Relaxed structures: Sc2Zr2FeRuCo2

Biaxial strain was applied to Sc2Zr2FeRuCo2 in the (001) plane. Positive strain is tensile. The atoms and the rest of the lattice relaxed, so that the only stress is the imposed one.

Sc2Zr2FeRuCo2 (I4mm), relaxed in r2SCAN-L (VASP):
{"group": "I4mm", "cell": {"a": 4.503, "c": 12.587}, "sites": [["Co", "2a", 0, 0, 0.127], ["Co", "2a", 0, 0, 0.625], ["Fe", "2a", 0, 0, 0.3698], ["Ru", "2a", 0, 0, 0.8723], ["Sc", "4b", 0, 0.5, 0.499], ["Zr", "4b", 0, 0.5, 0.2477]]}

Sc2Zr2FeRuCo2 (I4mm), relaxed in optB88-vdW (SIESTA):
{"group": "I4mm", "cell": {"a": 4.499, "c": 12.571}, "sites": [["Co", "2a", 0, 0, 0.1267], ["Co", "2a", 0, 0, 0.6247], ["Fe", "2a", 0, 0, 0.3695], ["Ru", "2a", 0, 0, 0.8731], ["Sc", "4b", 0, 0.5, 0.4992], ["Zr", "4b", 0, 0.5, 0.2475]]}

Sc2Zr2FeRuCo2 (I4mm), -1.2% biaxial strain in the (001) plane, relaxed in r2SCAN (our DFT code):
{"group": "I4mm", "cell": {"a": 4.438, "c": 12.644}, "sites": [["Co", "2a", 0, 0, 0.1272], ["Co", "2a", 0, 0, 0.625], ["Fe", "2a", 0, 0, 0.3695], ["Ru", "2a", 0, 0, 0.8721], ["Sc", "4b", 0, 0.5, 0.4989], ["Zr", "4b", 0, 0.5, 0.2478]]}

Sc2Zr2FeRuCo2 (I4mm), -1.2% biaxial strain in the (001) plane, relaxed in PBEsol (our DFT code):
{"group": "I4mm", "cell": {"a": 4.399, "c": 12.537}, "sites": [["Co", "2a", 0, 0, 0.1264], ["Co", "2a", 0, 0, 0.6257], ["Fe", "2a", 0, 0, 0.3693], ["Ru", "2a", 0, 0, 0.8729], ["Sc", "4b", 0, 0.5, 0.4991], ["Zr", "4b", 0, 0.5, 0.2475]]}

Sc2Zr2FeRuCo2 (I4mm), -1.2% biaxial strain in the (001) plane, relaxed in r2SCAN+rVV10 (our DFT code):
{"group": "I4mm", "cell": {"a": 4.424, "c": 12.608}, "sites": [["Co", "2a", 0, 0, 0.1269], ["Co", "2a", 0, 0, 0.6249], ["Fe", "2a", 0, 0, 0.3697], ["Ru", "2a", 0, 0, 0.8723], ["Sc", "4b", 0, 0.5, 0.499], ["Zr", "4b", 0, 0.5, 0.2478]]}

Sc2Zr2FeRuCo2 (I4mm), +1.2% biaxial strain in the (001) plane, relaxed in r2SCAN (our DFT code):
{"group": "I4mm", "cell": {"a": 4.546, "c": 12.477}, "sites": [["Co", "2a", 0, 0, 0.1278], ["Co", "2a", 0, 0, 0.625], ["Fe", "2a", 0, 0, 0.3696], ["Ru", "2a", 0, 0, 0.8717], ["Sc", "4b", 0, 0.5, 0.4988], ["Zr", "4b", 0, 0.5, 0.2478]]}

Sc2Zr2FeRuCo2 (I4mm), +1.2% biaxial strain in the (001) plane, relaxed in PBEsol (our DFT code):
{"group": "I4mm", "cell": {"a": 4.505, "c": 12.343}, "sites": [["Co", "2a", 0, 0, 0.1272], ["Co", "2a", 0, 0, 0.6257], ["Fe", "2a", 0, 0, 0.3692], ["Ru", "2a", 0, 0, 0.8724], ["Sc", "4b", 0, 0.5, 0.499], ["Zr", "4b", 0, 0.5, 0.2474]]}

Sc2Zr2FeRuCo2 (I4mm), +1.2% biaxial strain in the (001) plane, relaxed in r2SCAN+rVV10 (our DFT code):
{"group": "I4mm", "cell": {"a": 4.531, "c": 12.436}, "sites": [["Co", "2a", 0, 0, 0.1275], ["Co", "2a", 0, 0, 0.6248], ["Fe", "2a", 0, 0, 0.3698], ["Ru", "2a", 0, 0, 0.8719], ["Sc", "4b", 0, 0.5, 0.4989], ["Zr", "4b", 0, 0.5, 0.2478]]}

Sc2Zr2FeRuCo2 (I4mm), +2.4% biaxial strain in the (001) plane, relaxed in r2SCAN (our DFT code):
{"group": "I4mm", "cell": {"a": 4.6, "c": 12.406}, "sites": [["Co", "2a", 0, 0, 0.1281], ["Co", "2a", 0, 0, 0.625], ["Fe", "2a", 0, 0, 0.3696], ["Ru", "2a", 0, 0, 0.8715], ["Sc", "4b", 0, 0.5, 0.4988], ["Zr", "4b", 0, 0.5, 0.2478]]}

Sc2Zr2FeRuCo2 (I4mm), +2.4% biaxial strain in the (001) plane, relaxed in PBEsol (our DFT code):
{"group": "I4mm", "cell": {"a": 4.559, "c": 12.262}, "sites": [["Co", "2a", 0, 0, 0.1276], ["Co", "2a", 0, 0, 0.6257], ["Fe", "2a", 0, 0, 0.3692], ["Ru", "2a", 0, 0, 0.8722], ["Sc", "4b", 0, 0.5, 0.499], ["Zr", "4b", 0, 0.5, 0.2474]]}

Sc2Zr2FeRuCo2 (I4mm), +2.4% biaxial strain in the (001) plane, relaxed in AM05 (VASP):
{"group": "I4mm", "cell": {"a": 4.557, "c": 12.268}, "sites": [["Co", "2a", 0, 0, 0.1277], ["Co", "2a", 0, 0, 0.6261], ["Fe", "2a", 0, 0, 0.369], ["Ru", "2a", 0, 0, 0.872], ["Sc", "4b", 0, 0.5, 0.4989], ["Zr", "4b", 0, 0.5, 0.2474]]}

Sc2Zr2FeRuCo2 (I4mm), +2.4% biaxial strain in the (001) plane, relaxed in r2SCAN+rVV10 (our DFT code):
{"group": "I4mm", "cell": {"a": 4.585, "c": 12.363}, "sites": [["Co", "2a", 0, 0, 0.1278], ["Co", "2a", 0, 0, 0.6248], ["Fe", "2a", 0, 0, 0.3698], ["Ru", "2a", 0, 0, 0.8717], ["Sc", "4b", 0, 0.5, 0.4989], ["Zr", "4b", 0, 0.5, 0.2478]]}

Sc2Zr2FeRuCo2 (I4mm), +2.4% biaxial strain in the (001) plane, relaxed in r2SCAN-L (VASP):
{"group": "I4mm", "cell": {"a": 4.611, "c": 12.428}, "sites": [["Co", "2a", 0, 0, 0.1276], ["Co", "2a", 0, 0, 0.6249], ["Fe", "2a", 0, 0, 0.3698], ["Ru", "2a", 0, 0, 0.872], ["Sc", "4b", 0, 0.5, 0.4989], ["Zr", "4b", 0, 0.5, 0.2477]]}

Sc2Zr2FeRuCo2 (I4mm), +2.4% biaxial strain in the (001) plane, relaxed in HSE06 (our DFT code):
{"group": "I4mm", "cell": {"a": 4.595, "c": 12.449}, "sites": [["Co", "2a", 0, 0, 0.1285], ["Co", "2a", 0, 0, 0.6245], ["Fe", "2a", 0, 0, 0.3701], ["Ru", "2a", 0, 0, 0.8701], ["Sc", "4b", 0, 0.5, 0.4983], ["Zr", "4b", 0, 0.5, 0.2488]]}

Sc2Zr2FeRuCo2 (I4mm), +2.4% biaxial strain in the (001) plane, relaxed in optB88-vdW (SIESTA):
{"group": "I4mm", "cell": {"a": 4.607, "c": 12.395}, "sites": [["Co", "2a", 0, 0, 0.1276], ["Co", "2a", 0, 0, 0.6248], ["Fe", "2a", 0, 0, 0.3696], ["Ru", "2a", 0, 0, 0.8728], ["Sc", "4b", 0, 0.5, 0.499], ["Zr", "4b", 0, 0.5, 0.2473]]}

Sc2Zr2FeRuCo2 (I4mm), +2.4% biaxial strain in the (001) plane, other dimensions held, relaxed in r2SCAN (our DFT code):
{"group": "I4mm", "cell": {"a": 4.6, "c": 12.554}, "sites": [["Co", "2a", 0, 0, 0.1284], ["Co", "2a", 0, 0, 0.6255], ["Fe", "2a", 0, 0, 0.3691], ["Ru", "2a", 0, 0, 0.8712], ["Sc", "4b", 0, 0.5, 0.4986], ["Zr", "4b", 0, 0.5, 0.248]]}

Sc2Zr2FeRuCo2 (I4mm), +2.4% biaxial strain in the (001) plane, other dimensions held, relaxed in PBEsol (our DFT code):
{"group": "I4mm", "cell": {"a": 4.559, "c": 12.434}, "sites": [["Co", "2a", 0, 0, 0.1279], ["Co", "2a", 0, 0, 0.6264], ["Fe", "2a", 0, 0, 0.3686], ["Ru", "2a", 0, 0, 0.8718], ["Sc", "4b", 0, 0.5, 0.4988], ["Zr", "4b", 0, 0.5, 0.2476]]}

Sc2Zr2FeRuCo2 (I4mm), +2.4% biaxial strain in the (001) plane, other dimensions held, relaxed in r2SCAN+rVV10 (our DFT code):
{"group": "I4mm", "cell": {"a": 4.585, "c": 12.516}, "sites": [["Co", "2a", 0, 0, 0.1281], ["Co", "2a", 0, 0, 0.6253], ["Fe", "2a", 0, 0, 0.3693], ["Ru", "2a", 0, 0, 0.8713], ["Sc", "4b", 0, 0.5, 0.4987], ["Zr", "4b", 0, 0.5, 0.248]]}
